Relaxed structures: CuNiS2

In CuNiS2, one Ni atom in 9 (site 3 of 3) was replaced by Mn, Zn or Pt. All runs used one cell of 36 atoms, in which the atoms and the lattice relaxed.

Mn substituting for Ni (site 3 of 3) in CuNiS2 (P3m1), 1 in 9, spin-polarized, relaxed in PBEsol:
{"group": "P31m", "cell": {"a": 6.235, "c": 16.37}, "sites": [["Cu", "1a", 0, 0, 0.1127], ["Cu", "1a", 0, 0, 0.3911], ["Cu", "2b", "1/3", "2/3", 0.1117], ["Cu", "2b", "1/3", "2/3", 0.3908], ["Cu", "3c", 0, 0.3336, 0.6094], ["Mn", "1a", 0, 0, 0.7993], ["Ni", "2b", "1/3", "2/3", 0.7932], ["Ni", "3c", 0, 0.3334, 0.2149], ["Ni", "3c", 0, 0.3362, 0.8853], ["S", "1a", 0, 0, 0.2543], ["S", "2b", "1/3", "2/3", 0.2539], ["S", "3c", 0, 0.3364, 0.7465], ["S", "3c", 0, 0.6667, 0.4362], ["S", "3c", 0, 0.667, 0.5645], ["S", "3c", 0, 0.6681, 0.0618], ["S", "3c", 0, 0.6697, 0.9291]]}

Zn substituting for Ni (site 3 of 3) in CuNiS2 (P3m1), 1 in 9, relaxed in PBEsol:
{"group": "P31m", "cell": {"a": 6.262, "c": 16.319}, "sites": [["Cu", "1a", 0, 0, 0.1124], ["Cu", "1a", 0, 0, 0.3918], ["Cu", "2b", "1/3", "2/3", 0.1115], ["Cu", "2b", "1/3", "2/3", 0.3916], ["Cu", "3c", 0, 0.3308, 0.61], ["Ni", "2b", "1/3", "2/3", 0.7981], ["Ni", "3c", 0, 0.3269, 0.8848], ["Ni", "3c", 0, 0.3327, 0.2158], ["S", "1a", 0, 0, 0.2543], ["S", "2b", "1/3", "2/3", 0.2537], ["S", "3c", 0, 0.3644, 0.747], ["S", "3c", 0, 0.6659, 0.5652], ["S", "3c", 0, 0.6663, 0.9294], ["S", "3c", 0, 0.6668, 0.4362], ["S", "3c", 0, 0.6676, 0.0618], ["Zn", "1a", 0, 0, 0.781]]}

Pt substituting for Ni (site 3 of 3) in CuNiS2 (P3m1), 1 in 9, relaxed in PBEsol:
{"group": "P31m", "cell": {"a": 6.243, "c": 16.412}, "sites": [["Cu", "1a", 0, 0, 0.1121], ["Cu", "1a", 0, 0, 0.3904], ["Cu", "2b", "1/3", "2/3", 0.113], ["Cu", "2b", "1/3", "2/3", 0.3914], ["Cu", "3c", 0, 0.3357, 0.6088], ["Ni", "2b", "1/3", "2/3", 0.7952], ["Ni", "3c", 0, 0.3335, 0.8853], ["Ni", "3c", 0, 0.3338, 0.2163], ["Pt", "1a", 0, 0, 0.7881], ["S", "1a", 0, 0, 0.2537], ["S", "2b", "1/3", "2/3", 0.2546], ["S", "3c", 0, 0.356, 0.7452], ["S", "3c", 0, 0.6643, 0.9311], ["S", "3c", 0, 0.6656, 0.0624], ["S", "3c", 0, 0.6674, 0.4359], ["S", "3c", 0, 0.6686, 0.564]]}
